Relaxed structures: Si2N2O

Biaxial strain was applied to Si2N2O in the (001) plane. Positive strain is tensile. The atoms and the rest of the lattice relaxed, so that the only stress is the imposed one.

Si2N2O (Cmc21), -1.5% biaxial strain in the (001) plane, relaxed in PBEsol (VASP):
{"group": "Cmc2_1", "cell": {"a": 8.797, "b": 5.438, "c": 4.882}, "sites": [["N", "8b", 0.2131, 0.1254, 0.7245], ["O", "4a", 0, 0.2285, 0.3205], ["Si", "8b", 0.1761, 0.1534, 0.3792]]}

Si2N2O (Cmc21), -3% biaxial strain in the (001) plane, relaxed in PBEsol (VASP):
{"group": "Cmc2_1", "cell": {"a": 8.663, "b": 5.355, "c": 4.891}, "sites": [["N", "8b", 0.207, 0.1272, 0.7263], ["O", "4a", 0, 0.2476, 0.3152], ["Si", "8b", 0.175, 0.1567, 0.3801]]}

Si2N2O (Cmc21), -4.5% biaxial strain in the (001) plane, relaxed in PBEsol (VASP):
{"group": "Cmc2_1", "cell": {"a": 8.529, "b": 5.272, "c": 4.897}, "sites": [["N", "8b", 0.201, 0.1288, 0.7276], ["O", "4a", 0, 0.2661, 0.311], ["Si", "8b", 0.174, 0.1602, 0.3809]]}

Si2N2O (Cmc21), -4.5% biaxial strain in the (001) plane, other dimensions held, relaxed in PBEsol (VASP):
{"group": "Cmc2_1", "cell": {"a": 8.529, "b": 5.272, "c": 4.868}, "sites": [["N", "8b", 0.2001, 0.1293, 0.729], ["O", "4a", 0, 0.2674, 0.3085], ["Si", "8b", 0.1735, 0.1606, 0.3807]]}
